Relaxed structures: Sc3InAl2N6

One point defect at a time was put into Sc3InAl2N6: Al vacancy (site 2 of 2); Sc-on-Al antisite (site 2 of 2). The perfect cell has 36 atoms. Its lattice was held, and the atoms relaxed.

Sc3InAl2N6 (C2), relaxed in PBEsol (VASP):
{"group": "C2", "cell": {"a": 5.373, "b": 9.239, "c": 5.385, "beta": 109.56}, "sites": [["Al", "2b", 0, 0.1665, 0.5], ["Al", "2b", 0, 0.834, 0.5], ["In", "2a", 0, 0.6658, 0], ["N", "4c", 0.229, 0.996, 0.7334], ["N", "4c", 0.2418, 0.1727, 0.272], ["N", "4c", 0.2462, 0.331, 0.7343], ["Sc", "2a", 0, 0.3333, 0], ["Sc", "2a", 0, 0.9997, 0], ["Sc", "2b", 0, 0.5014, 0.5]]}

A neutral Al vacancy (site 2 of 2) in Sc3InAl2N6 (C2), 36-atom cell, spin-polarized, relaxed in r2SCAN (VASP):
35
Lattice="0.8938 -4.6407 5.0926 0.8938 4.6407 5.0926 -7.1944 0 5.1004" pbc="T T T"
N -1.715 -0.03 1.367
Al -0.873 -1.533 2.525
Al -0.889 1.544 2.542
Sc -3.631 0.006 2.583
N -0.091 -0.022 3.725
Sc -1.802 0.001 5.095
Sc -1.802 3.09 5.095
Sc -4.512 -1.571 5.182
N -3.531 -3.023 6.44
N -6.401 -1.445 6.397
N -0.918 -1.576 6.458
N -3.514 -0.022 6.466
N -0.982 1.603 6.468
N -3.612 3.052 6.469
Sc -5.399 -0.002 7.645
Sc 0.026 0.006 7.607
Al -2.715 1.544 7.649
Al -2.731 -1.533 7.666
N -1.729 -3.038 8.815
N 0.901 -1.589 8.814
N -1.889 -0.03 8.823
N -4.417 1.6 8.829
N 0.821 1.618 8.843
N -1.793 3.065 8.825
N -4.397 -1.445 8.894
N -4.525 4.451 8.92
In -3.651 -3.096 10.137
Sc -6.287 -1.571 10.109
In -6.254 1.544 10.246
In -0.909 1.537 10.188
Sc -3.603 0.032 10.269
N -5.38 -0.19 11.463
N -5.488 -3.04 11.555
Al -4.506 -1.518 12.738
Sc -5.409 0.032 15.207

A neutral Al vacancy (site 2 of 2) in Sc3InAl2N6 (C2), 36-atom cell, spin-polarized, relaxed in PBEsol (VASP) (doubtful):
35
Lattice="0.8897 -4.6196 5.0732 0.8897 4.6196 5.0732 -7.1698 0 5.0824" pbc="T T T"
N -1.709 -0.042 1.364
Al -0.869 -1.531 2.516
Al -0.89 1.536 2.531
N -0.088 -0.023 3.714
Sc -1.797 0 5.076
Sc -4.497 -1.562 5.169
N -3.527 -3.017 6.418
N -0.911 -1.558 6.43
N -6.364 -1.425 6.366
N -3.505 -0.023 6.438
N -0.982 1.59 6.442
N -3.593 3.044 6.439
Sc -2.736 -4.61 7.649
Al -2.725 -1.531 7.637
Sc -5.382 -0.003 7.618
Sc 0.032 0.009 7.577
Al -2.704 1.536 7.621
N -1.722 -3.03 8.784
N 0.889 -1.576 8.787
N -1.885 -0.042 8.789
N -4.4 1.594 8.793
N 0.823 1.603 8.808
N -1.793 3.062 8.796
N -4.4 -1.425 8.869
N -4.509 4.428 8.887
In -3.646 -3.082 10.093
Sc -6.266 -1.562 10.066
Sc -0.907 -1.538 10.15
In -0.907 1.528 10.15
Sc -3.595 0.032 10.231
In -6.227 1.538 10.215
N -5.365 -0.192 11.421
N -5.473 -3.025 11.515
Al -4.492 -1.513 12.691
Sc -5.389 0.032 15.151

A neutral Sc-on-Al antisite (site 2 of 2) in Sc3InAl2N6 (C2), 36-atom cell, relaxed in r2SCAN (VASP):
36
Lattice="0.8938 -4.6407 5.0926 0.8938 4.6407 5.0926 -7.1944 0 5.1004" pbc="T T T"
N -1.713 -0.042 1.371
Sc -3.575 -0.001 2.545
Al -0.932 -1.521 2.553
Al -0.899 1.545 2.555
N -0.096 -0.027 3.731
N 0.003 -3.041 3.753
Sc 0.876 -1.546 5.11
Sc -1.802 0.001 5.095
In -4.498 1.542 5.1
In 0.894 1.542 5.091
Sc -1.802 3.082 5.095
Sc 0.884 4.63 5.106
N -3.608 -3.041 6.437
N -6.329 -1.511 6.415
N -0.924 -1.57 6.461
N -3.508 -0.027 6.459
N -0.982 1.608 6.479
N -3.612 3.056 6.458
Sc -5.399 -3.085 7.645
Al -2.672 -1.521 7.637
Sc -5.399 0.034 7.645
Sc -0.029 -0.001 7.645
Al -2.705 1.545 7.635
Al -5.399 3.083 7.645
N -1.728 -3.033 8.804
N 0.901 -1.585 8.825
N -1.891 -0.042 8.82
N -4.421 1.606 8.803
N -1.787 3.071 8.822
N -4.47 -1.511 8.876
N -4.555 4.547 8.872
Sc -3.595 -0.01 10.177
In -0.909 1.538 10.188
Sc -3.587 3.095 10.173
N -5.35 -0.094 11.511
N -5.484 -3.034 11.58

A neutral Sc-on-Al antisite (site 2 of 2) in Sc3InAl2N6 (C2), 36-atom cell, relaxed in PBEsol (VASP):
36
Lattice="0.8897 -4.6196 5.0732 0.8897 4.6196 5.0732 -7.1698 0 5.0824" pbc="T T T"
N -1.71 -0.048 1.362
Al -0.924 -1.52 2.542
Sc -3.565 -0.002 2.537
Al -0.898 1.536 2.543
N 0.013 -3.034 3.736
N -0.094 -0.033 3.72
Sc -4.467 -1.534 5.066
Sc 0.873 -1.534 5.086
Sc -1.797 0.003 5.076
In -4.485 1.535 5.079
Sc -1.797 3.074 5.076
Sc 0.882 4.613 5.084
N -3.606 -3.034 6.417
N -0.916 -1.556 6.431
N -6.295 -1.497 6.391
N -3.499 -0.033 6.433
N -3.595 3.05 6.429
N -0.981 1.596 6.455
Sc -5.382 -3.07 7.618
Al -2.669 -1.52 7.61
Sc -5.382 0.036 7.618
Sc -0.028 -0.002 7.615
Al -2.696 1.536 7.609
Al -5.382 3.072 7.618
N -1.723 -3.024 8.771
N 0.891 -1.569 8.797
N -4.468 -1.497 8.844
N -1.884 -0.048 8.791
N -4.403 1.596 8.774
N -1.788 3.064 8.795
N -4.541 4.524 8.839
Sc -3.586 -0.006 10.142
In -0.907 1.53 10.15
In -6.278 1.535 10.156
N -5.47 -3.024 11.535
N -5.332 -0.096 11.47
